ScTi2AlO6 (R3)

This crystal was derived from ScTi2VO6 (R3) by replacing V by Al.

Structure relaxed by r2SCAN in the program VASP. Also run on that structure: MS0 (VASP). Relaxed separately: PBEsol (VASP) and the machine-learned potential SevenNet-l3i5.

Computing times, on virtual CPUs of a shared Intel Xeon server
Method | k-points | One run
r2SCAN (VASP) | 7×7×7 | not given
r2SCAN (GPAW) | 7×7×7 | 9.9 min on 8 CPUs
PBEsol (VASP) | 7×7×7 | not given
MS0 (VASP) | 7×7×7 | not given
HSE06 (VASP) | 4×4×4 | not given
SevenNet-l3i5 | n/a | under 1 s on 1 CPU
PBEsol+DMFT (w2dynamics) | 8×8×8 | not given
One run is the wall time to compute the 10-atom cell from scratch, at fixed geometry with those k-points, plus any analysis of its bands, orbitals and charges, which differs between methods. DMFT's k-points and times are for primitive cells, which can have fewer atoms, and one run covers its bands and all the iterations of its loop.

r2SCAN often misses the gap of magnetic compounds like this one. MS0 is the first meta-GGA “made simple”. The density of states is a broadened average over interpolated bands, and can be 20% or more from the value at the Fermi level itself. Bulk ScTi2AlO6 was computed with parallel spins. At its relaxed geometry under PBEsol, one antiparallel start ends about 45 meV per magnetic atom higher, and no other order was tried.

The crystal is trigonal, R3 (No. 146, hexagonal axes), with a = 5.114 Å, c = 13.710 Å. Its sites are O 9b (0.0375, 0.3811, 0.0626), 9b (0.6476, 0.0036, 0.2224); Sc 3a (0, 0, 0.9974); Ti 3a (0, 0, 0.7933), 3a (0, 0, 0.2876); Al 3a (0, 0, 0.4908).

At 0 K, SevenNet-l3i5 finds no imaginary vibration in a supercell of 80 atoms.

Property | r2SCAN | PBEsol | SevenNet-l3i5 | MS0
Formation energy (eV/atom) | −3.324 | −3.115 | n/a | n/a
Spin moment per atom (μB) | 0.20 | 0.20 | n/a | 0.20
Volume per atom (Å³) | 10.35 | 10.22 | 10.50 | n/a
Bulk modulus (GPa) | n/a | n/a | 197 | n/a
Density of states at E_F (states/eV per atom) | 0.29 | 0.44 | n/a | 0.46

It has no band gap in r2SCAN, and the states at the Fermi level are mainly Ti d. Dynamical mean-field theory (PBEsol+DMFT in w2dynamics; U = 4.6 eV and J = 0.57 eV on Ti d; a static U of 8 eV on O p) describes the paramagnet at 600 K. Such results depend on U and J, and some true Mott insulators stay metals. The paramagnet is a bad metal, in which d electrons of Ti scatter too strongly to form quasiparticles, so it has no mass enhancement. It has unscreened d moments of up to 0.9 μB.